PbMgSSe (P3m1)

PbMgSSe was built from PbCdSSe (P3m1; itself made from CdS by substitution) by replacing Cd by Mg.

How was it computed?
The geometry is from PBEsol (GPAW, 550 eV cutoff) under symmetry constraints. Single-point runs followed with the hybrid HSE06@PBE (GPAW) and LAK (VASP). Values from the machine-learned potential PET-MAD-S 1.6 follow a separate relaxation.

Computing times, on virtual CPUs of a shared server
Method | k-points | One run
PBEsol (GPAW) | 8×8×4 | 49 s on 2 CPUs
LAK (VASP) | 8×8×4 | not given
HSE06@PBE (GPAW) | 5×5×2 | 48 s on 2 CPUs
PET-MAD-S 1.6 | n/a | under 1 s on 1 CPU
One run is the wall time to compute the 4-atom cell from scratch, at fixed geometry with those k-points, plus any analysis of its bands, orbitals and charges, which differs between methods.

A machine-learned potential finds that this structure, once disturbed, distorts and gains at least 56 meV per atom. The HSE06@PBE k-mesh misses a band edge, which was reached by a step of 0.26 eV along the PBEsol bands. Spin-orbit coupling is left out of the properties listed below, though the crystal holds Pb. The formation energy's elemental references include the S8 molecule.

What does the calculation predict?
Property | Method and value
Band gap (eV) | PBEsol gives 0.95, HSE06@PBE gives 1.59, LAK gives 1.42
Formation energy (eV/atom) | PBEsol gives −0.758, PET-MAD-S 1.6 gives −0.970
Volume per atom (Å³) | PBEsol gives 30.03, PET-MAD-S 1.6 gives 30.60
Harmonic-mean electron mass (m_e) | PBEsol gives 0.416
Harmonic-mean hole mass (m_e) | PBEsol gives 0.59

In PBEsol the gap is indirect; the valence edge is mainly S p and Se p.

What is known of its stability?
At 0 K, PET-MAD-S 1.6 finds it unstable against strain.

Where are the atoms?
The crystal is trigonal (P3m1). Its primitive cell in extended XYZ format, in Å:
4
Lattice="4.2707 0 0 -2.1353 3.6985 0 0 0 7.6045" pbc="T T T"
S 0 0 6.357
Se 2.135 1.233 3.107
Mg 0 0 3.881
Pb 2.135 1.233 7.597

Mg has 1 S at 2.48 and 3 Se at 2.58 Å; Pb has 3 S at 2.76 and 1 Se at 3.11 Å.